Relaxed structures: Si2C3

Hydrostatic pressure was applied to Si2C3. The atoms and the lattice relaxed at each pressure.

Si2C3 (Imma), unstable to distortion according to a learned potential, relaxed in PBEsol (Quantum ESPRESSO):
{"group": "Imma", "cell": {"a": 2.578, "b": 2.945, "c": 24.447}, "sites": [["C", "4e", 0, 0.25, 0.5188], ["C", "4e", 0, 0.25, 0.733], ["C", "4e", 0, 0.25, 0.9468], ["Si", "4e", 0, 0.25, 0.1024], ["Si", "4e", 0, 0.25, 0.3169]]}

Si2C3 (Imma), at 3 GPa, relaxed in PBEsol (Quantum ESPRESSO):
{"group": "Imma", "cell": {"a": 2.57, "b": 2.926, "c": 24.34}, "sites": [["C", "4e", 0, 0.25, 0.5533], ["C", "4e", 0, 0.25, 0.767], ["C", "4e", 0, 0.25, 0.9813], ["Si", "4e", 0, 0.25, 0.183], ["Si", "4e", 0, 0.25, 0.3974]]}

Si2C3 (Imma), at 6 GPa, relaxed in PBEsol (Quantum ESPRESSO):
{"group": "Imma", "cell": {"a": 2.562, "b": 2.909, "c": 24.256}, "sites": [["C", "4e", 0, 0.25, 0.5533], ["C", "4e", 0, 0.25, 0.767], ["C", "4e", 0, 0.25, 0.9814], ["Si", "4e", 0, 0.25, 0.1829], ["Si", "4e", 0, 0.25, 0.3973]]}

Si2C3 (Imma), at 9 GPa, relaxed in PBEsol (Quantum ESPRESSO):
{"group": "Imma", "cell": {"a": 2.549, "b": 2.881, "c": 24.269}, "sites": [["C", "4e", 0, 0.25, 0.5531], ["C", "4e", 0, 0.25, 0.7667], ["C", "4e", 0, 0.25, 0.9815], ["Si", "4e", 0, 0.25, 0.1824], ["Si", "4e", 0, 0.25, 0.3973]]}
